Relaxed structures: Ge4S2SeTe

The amount of Ga in Ge4S2SeTe was varied, by putting it in place of one Ge atom (next to 2 S and 1 Se) in cells of 32, 16 and 8 atoms. In each cell the atoms and the lattice relaxed.

Ge4S2SeTe (Pm), relaxed in r2SCAN+rVV10 (VASP):
{"group": "Pm", "cell": {"a": 4.547, "b": 3.8, "c": 10.957, "beta": 90.17}, "sites": [["Ge", "1a", 0.6478, 0, 0.3864], ["Ge", "1a", 0.8656, 0, 0.87], ["Ge", "1b", 0.0615, 0.5, 0.1405], ["Ge", "1b", 0.4009, 0.5, 0.6239], ["S", "1b", 0.5266, 0.5, 0.8373], ["S", "1b", 0.9867, 0.5, 0.3563], ["Se", "1a", 0.0274, 0, 0.6454], ["Te", "1a", 0.4835, 0, 0.1402]]}

Ga substituting for Ge (next to 2 S and 1 Se) in Ge4S2SeTe (Pm), 6.25% Ga, relaxed in r2SCAN+rVV10 (VASP):
32
Lattice="9.0177 0 -0.0517 4.5089 -7.5566 -0.0258 -4.4449 0 -10.9502" pbc="T T T"
Ge 0.382 -5.72 -9.489
Te 2.244 -3.78 -9.508
Te 6.752 -3.777 -9.534
Ge 4.891 -1.836 -9.515
Te 2.162 0 -9.516
Ge 4.793 -5.64 -9.355
Te -2.184 0 -9.369
Ge 0.284 -1.916 -9.329
S 9.028 -5.702 -7.156
S 4.52 -1.855 -7.13
S 4.602 -5.593 -7.014
S 0.093 -1.963 -6.988
Ge 2.966 0 -6.78
Ge 7.506 -3.823 -6.739
Ge 2.998 -3.733 -6.713
Ge -1.322 0 -6.354
Ge 6.322 -5.672 -4.225
Ge 1.814 -1.885 -4.199
Ge 1.821 -5.659 -4.1
Ge 6.33 -1.898 -4.126
Se 4.6 -3.781 -4.009
Se 9.109 -3.775 -4.035
Se 0.116 0 -3.973
Se 4.623 0 -3.951
S 6.83 -5.694 -1.88
S 11.322 -5.575 -1.861
S 2.321 -1.863 -1.854
S 6.813 -1.982 -1.835
Ge 3.864 -3.765 -1.524
Ge 8.372 -3.792 -1.55
Ge 3.869 0 -1.486
Ga 8.449 0 -1.297

Ga substituting for Ge (next to 2 S and 1 Se) in Ge4S2SeTe (Pm), 6.25% Ga, relaxed in rev-vdW-DF2 (VASP):
32
Lattice="8.8407 0 -0.0355 4.4204 -7.6898 -0.0177 -4.3778 0 -11.0461" pbc="T T T"
Te 2.264 -3.848 -9.606
Te 6.685 -3.842 -9.624
Te 2.226 0 -9.593
Ge 0.351 -5.793 -9.528
Ge 4.725 -5.756 -9.468
Ge 0.305 -1.934 -9.45
Ge 4.771 -1.897 -9.546
Te -2.121 0 -9.543
S 8.942 -5.79 -7.16
S 4.575 -5.719 -7.091
S 0.155 -1.971 -7.073
S 4.522 -1.9 -7.142
Ge 7.394 -3.878 -6.752
Ge 2.95 0 -6.777
Ge 2.974 -3.812 -6.734
Ge -1.311 0 -6.505
Ge 6.191 -5.775 -4.226
Ge 1.77 -1.915 -4.209
Ge 1.776 -5.755 -4.104
Se 4.426 -3.858 -4.071
Se 8.846 -3.832 -4.089
Ge 6.197 -1.935 -4.122
Se 0.037 0 -4.054
Se 4.442 0 -4.02
S 6.588 -5.795 -1.838
S 10.977 -5.668 -1.804
S 6.557 -2.022 -1.787
S 2.168 -1.895 -1.82
Ge 8.15 -3.859 -1.525
Ge 3.73 -3.831 -1.507
Ge 3.751 0 -1.48
Ga 8.279 0 -1.304

Ga substituting for Ge (next to 2 S and 1 Se) in Ge4S2SeTe (Pm), 12.5% Ga, relaxed in r2SCAN+rVV10 (VASP):
16
Lattice="-4.4095 -3.8267 -0.087 4.4095 -3.8267 0.087 0.214 -3.8267 10.9778" pbc="T T T"
Ge 0.512 -5.727 1.536
Te -2.022 -3.827 1.479
Te 2.515 -3.827 1.478
Ge 0.512 -1.926 1.536
S 0.288 -5.726 3.906
S 0.288 -1.927 3.906
Ge -1.203 -7.653 4.308
Ge -1.202 -3.827 4.421
Ge -2.613 -5.749 6.822
Ge 1.797 -5.732 6.909
Se 0.089 -3.827 6.94
Se 0.078 -7.653 6.97
S -2.307 -5.808 9.188
S 2.103 -5.673 9.275
Ge -0.748 -7.653 9.553
Ga 3.624 -7.653 9.593

Ga substituting for Ge (next to 2 S and 1 Se) in Ge4S2SeTe (Pm), 12.5% Ga, relaxed in rev-vdW-DF2 (VASP):
16
Lattice="-4.2827 -3.9024 -0.1675 4.2827 -3.9024 0.1675 0.4025 -3.9024 11.2644" pbc="T T T"
Te -1.632 -3.902 1.456
Te 2.694 -3.902 1.53
Ge 0.683 -5.863 1.628
Ge 0.683 -1.942 1.628
S 0.528 -5.846 4.034
S 0.528 -1.958 4.034
Ge -0.991 -7.805 4.412
Ge -1.01 -3.902 4.454
Ge -2.486 -5.882 7.014
Se 0.036 -7.805 7.063
Se 0.053 -3.902 7.067
Ge 1.797 -5.825 7.181
S -2.366 -5.928 9.433
S 1.917 -5.779 9.601
Ge -0.755 -7.805 9.703
Ga 3.54 -7.805 9.876

Ga substituting for Ge (next to 2 S and 1 Se) in Ge4S2SeTe (Pm), 25% Ga, relaxed in r2SCAN+rVV10 (VASP):
8
Lattice="0 -3.8804 0 -4.3187 0 -0.2588 -0.6376 0 -11.0156" pbc="T T T"
Ge -3.903 -1.94 -9.716
Te -1.877 0 -9.747
S -4.166 -1.94 -7.35
Ge -1.362 0 -6.761
Ge -3.216 -1.94 -4.164
Se -0.682 0 -3.991
S -3.068 -1.94 -1.802
Ga -1.551 0 -1.566

Ga substituting for Ge (next to 2 S and 1 Se) in Ge4S2SeTe (Pm), 25% Ga, relaxed in rev-vdW-DF2 (VASP):
8
Lattice="0 -3.9401 0 -4.2413 0 -0.144 -0.3239 0 -11.1733" pbc="T T T"
Te -1.457 0 -9.895
Ge -3.512 -1.97 -9.745
S -3.656 -1.97 -7.304
Ge -0.998 0 -6.909
Ge -3.2 -1.97 -4.086
Se -0.804 0 -4.091
S -3.11 -1.97 -1.685
Ga -1.524 0 -1.554
